ScIn5N6 (P3m1)

ScIn5N6 was built from ScAl5N6 (P3m1; itself made from AlN by substitution) by replacing Al by In.

We optimised the atoms and lattice with plane-wave r2SCAN in our DFT code, keeping the symmetry. We then ran the hybrid HSE06 (VASP) on the result.

Computing times, on virtual CPUs of a shared AMD EPYC server
Method | k-points | One run
r2SCAN (our DFT code) | 8×8×2 | 55 s on 1 CPU
TPSS (VASP) | 8×8×2 | not given
TM (VASP) | 8×8×2 | not given
r2SCANh (our DFT code) | 5×5×1 | 70 s on 1 CPU
HSE06 (VASP) | 4×4×1 | not given
One run is the wall time to compute the 12-atom cell from scratch, at fixed geometry with those k-points, plus any analysis of its bands, orbitals and charges, which differs between methods. Semilocal runs correct the energies, forces and stresses of HSE06 (VASP) for a coarse k-mesh, and a single run's time leaves them out.

For the thermal conductivity, force constants were fitted to randomly displaced supercells, with k-meshes of their own, for the phonons' Boltzmann equation with three-phonon, four-phonon and isotope scattering. The crystal is perfect, ordered and at its 0 K volume, and conduction and scattering by electrons are left out. With r2SCAN or PBEsol, half of about 90 measured crystals came within a fifth and nine in ten within a factor of 2, not counting the softest and most anharmonic, for which no value is given. A random alloy can conduct several times less than an ordered one, and tens of times less if its masses differ widely. A learned potential lacks long-range dipole forces, and is typically 10 to 25% from DFT. The HSE06 k-mesh is coarse, which can put its gap about 0.05 eV off.

Band gap (eV): r2SCAN gives 0.58, HSE06 gives 1.22
Formation energy (eV/atom): r2SCAN gives −0.397
Volume per atom (Å³): r2SCAN gives 15.38
Mean lattice thermal conductivity at 300 K (W/(m K)): r2SCAN gives 63.5

In r2SCAN the gap is direct; the valence edge is mainly N p; the conduction edge is mainly In s and N s. TPSS in the program VASP disagrees on the band gap, giving 0.24 eV. TM in the program VASP disagrees on the formation energy, giving −0.264 eV/atom.

At 0 K, r2SCAN finds no imaginary vibration at the zone centre.

The crystal is trigonal (P3m1). Its primitive cell in extended XYZ format, in Å:
12
Lattice="3.5456 0 0 -1.7728 3.0705 0 0 0 16.9488" pbc="T T T"
N 0 0 4.884
N 1.773 1.024 2.243
N 0 0 10.612
N 1.773 1.024 7.753
N 0 0 16.331
N 1.773 1.024 13.472
In 1.773 1.024 5.579
In 0 0 8.437
In 1.773 1.024 11.297
In 0 0 14.157
In 1.773 1.024 0.068
Sc 0 0 2.792